Crystal record: SrHgF4 (P4/mmm)

This crystal was derived from SrF2 (Fm-3m) by making a 1 + 1 superlattice of Sr and Hg (001) planes.

We optimised the atoms and lattice with plane-wave HSE06 in VASP, keeping the symmetry. For comparison we relaxed it with r2SCAN (VASP) and the machine-learned potential SevenNet-l3i5.

Computing times, on virtual CPUs of a shared AMD EPYC server
Method | k-points | One run
HSE06 (VASP) | 5×5×4 | not given
r2SCAN (VASP) | 7×7×5 | not given
TPSS (Quantum ESPRESSO) | 7×7×5 | 2.8 min on 2 CPUs
HLE17 (VASP) | 7×7×5 | not given
Hartree-Fock (VASP) | 4×4×3 | not given
SevenNet-l3i5 | n/a | under 1 s on 1 CPU
One run is the wall time to compute the 6-atom cell from scratch, at fixed geometry with those k-points, plus any analysis of its bands, orbitals and charges, which differs between methods. Semilocal runs correct the energies, forces and stresses of HSE06 (VASP) for a coarse k-mesh, and a single run's time leaves them out.

A machine-learned potential finds that this structure, once disturbed, distorts and gains at least 12 meV per atom. Spin-orbit coupling is left out of the properties listed below, though the crystal holds Hg.

data_SrHgF4
_symmetry_space_group_name_H-M 'P4/mmm'
_symmetry_Int_Tables_number 123
_cell_length_a 4.031
_cell_length_b 4.031
_cell_length_c 5.689
_cell_angle_alpha 90
_cell_angle_beta 90
_cell_angle_gamma 90
loop_
_atom_site_label
_atom_site_fract_x
_atom_site_fract_y
_atom_site_fract_z
F1 0 0.5 0.2426
Hg1 0 0 0
Sr1 0.5 0.5 0.5

Sr has 8 F at 2.49 Å; Hg has 8 F at 2.44 Å.

At 0 K, PBEsol in the program GPAW finds almost no stiffness against one strain, though PBEsol in the program VASP finds no imaginary vibration at the zone centre.

Property | Method and value
Band gap (eV) | HSE06 gives 4.24, r2SCAN gives 2.89
Formation energy (eV/atom) | HSE06 gives −2.785, r2SCAN gives −2.925, SevenNet-l3i5 gives −2.721
Volume per atom (Å³) | HSE06 gives 15.41, r2SCAN gives 15.28, SevenNet-l3i5 gives 15.88
Harmonic-mean electron mass (m_e) | r2SCAN gives 0.523

In HSE06 the conduction edge is mainly Hg s. Hartree-Fock typically makes a semiconductor's gap 5.9 eV too wide. Hartree-Fock in the program VASP disagrees on the band gap, giving 13.86 eV. HLE17 in the program VASP disagrees on the harmonic-mean electron mass, giving 0.705 m_e.